Monoclinic C21H12OSe2 from first principles

This crystal was derived from C21H12OS2 (P2/c) by replacing S by Se.

We optimised the atoms and lattice with plane-wave r2SCAN+D3(BJ) in our DFT code, keeping the symmetry. For comparison we relaxed it with the hybrid HSE06+D3(BJ) (our DFT code).

Computing times, on virtual CPUs of a shared AMD EPYC server
Method | k-points | One run
r2SCAN+D3(BJ) (our DFT code) | 1×3×3 | 56 s on 2 CPUs
r2SCAN+rVV10 (our DFT code) | 1×3×3 | 38 s on 2 CPUs
DSH (VASP) | 1×2×2 | not given
HSE06+D3(BJ) (our DFT code) | 1×3×3 | 52 s on 4 CPUs
One run is the wall time to compute the 72-atom cell from scratch, at fixed geometry with those k-points, plus any analysis of its bands, orbitals and charges, which differs between methods. One run of DSH (VASP) leaves out the run for its permittivity. Semilocal runs correct the energies, forces and stresses of HSE06+D3(BJ) (our DFT code) for a coarse k-mesh, and a single run's time leaves them out.

An atom moved by 1.6 Å as the cell relaxed, so its bonds may not be those that it was built with. The cell's proportions changed by 31% as it relaxed. The formation energy's elemental references include diamond-cubic C. HSE06+D3(BJ) (our DFT code): In tests on layered crystals, this functional made a layer's own lattice about 1% too small, and put the layers about 3% too close. The HSE06+D3(BJ) k-mesh is coarse, which can put its gap about 0.05 eV off.

Method | Band gap (eV) | Formation energy (eV/atom) | Volume per atom (Å³)
r2SCAN+D3(BJ) | 0.94 | 0.007 | 10.59
HSE06+D3(BJ) | 1.67 | 0.056 | 10.76

In r2SCAN+D3(BJ) the gap is indirect; the valence edge is mainly C p; the conduction edge is mainly C p. BEEF-vdW in the program VASP disagrees on the volume per atom, giving 12.17 Å³. The hybrid DSH in the program VASP disagrees on the band gap, giving 2.25 eV.

At 0 K, r2SCAN+D3(BJ) finds no imaginary vibration at the zone centre.

The crystal is monoclinic, P2/c (No. 13), with a = 16.039 Å, b = 6.486 Å, c = 7.450 Å, β = 100.4°. Its sites are H 4g (0.6677, 0.622, 0.017), 4g (0.2286, 0.573, 0.242), 4g (0.0899, 0.529, 0.047), 4g (0.0141, 0.193, 0.040), 4g (0.0819, 0.098, 0.728), 4g (0.2193, 0.054, 0.925); C 4g (0.4602, 0.243, 0.687), 4g (0.4356, 0.554, 0.144), 4g (0.3584, 0.528, 0.024), 4g (0.6831, 0.291, 0.032), 2f (1/2, 0.415, 1/4), 4g (0.2356, 0.263, 0.349), 4g (0.1966, 0.426, 0.241), 4g (0.1180, 0.401, 0.130), 4g (0.0758, 0.213, 0.125), 4g (0.1138, 0.050, 0.230), 4g (0.1923, 0.074, 0.340); O 2f (1/2, 0.227, 1/4); Se 4g (0.3805, 0.060, 0.572).